In2TeSe (R-3m)

The starting structure is that of InTe (Fm-3m), with half of the Te replaced by Se in one ordered arrangement.

Method
VASP relaxed the cell in r2SCAN, with PBE PAW potentials (Se, In_d, Te), a 450 eV cutoff, Gaussian smearing of 0.1 eV. A copy was also relaxed with PBEsol (VASP), the machine-learned potential PET-MAD-S 1.6 and GAM (VASP).

Computing times, on virtual CPUs of a shared AMD EPYC server
Method | k-points | One run
r2SCAN (VASP) | 11×11×11 | not given
r2SCAN (GPAW) | 11×11×11 | 4.4 min on 8 CPUs
PBEsol (VASP) | 11×11×11 | not given
GAM (VASP) | 11×11×11 | not given
HSE06 (VASP) | 10×10×10 | not given
PET-MAD-S 1.6 | n/a | under 1 s on 1 CPU
One run is the wall time to compute the 4-atom cell from scratch, at fixed geometry with those k-points, plus any analysis of its bands, orbitals and charges, which differs between methods. HSE06 (VASP) takes its exact exchange from every second k-point along each axis.

The Fermi velocity is from interpolated bands, which at times puts it 10 to 20% too low. GAM is a nonseparable gradient functional of the Minnesota family, made for molecules, including those with transition metals. The density of states is a broadened average over interpolated bands, and can be 20% or more from the value at the Fermi level itself.

Structure
Trigonal, R-3m (No. 166, hexagonal axes), with a = 4.293 Å, c = 20.822 Å
Se 3a (0, 0, 0)
In 6c (0, 0, 0.2553)
Te 3b (0, 0, 1/2)

Stability
At 0 K, PBEsol finds no imaginary vibration at the zone centre, though GAM finds it unstable, with imaginary vibration at the zone centre (down to 47i cm⁻¹).

Properties
Formation energy (eV/atom): r2SCAN gives −0.453, PBEsol gives −0.353, PET-MAD-S 1.6 gives −0.472, GAM gives −0.155
Volume per atom (Å³): r2SCAN gives 27.70, PBEsol gives 26.82, PET-MAD-S 1.6 gives 27.75, GAM gives 31.67
Bulk modulus (GPa): PET-MAD-S 1.6 gives 46
Density of states at E_F (states/eV per atom): r2SCAN gives 0.48, PBEsol gives 0.47, GAM gives 0.63
Highest phonon at Γ (cm⁻¹): PBEsol gives 123, PET-MAD-S 1.6 gives 128, GAM gives 102
Mean Fermi velocity (10⁵ m/s): r2SCAN gives 7.8, PBEsol gives 8.3, GAM gives 6.1

It has no band gap in r2SCAN, and the states at the Fermi level are mainly In s, Se p and Te p. It has none in HSE06 either.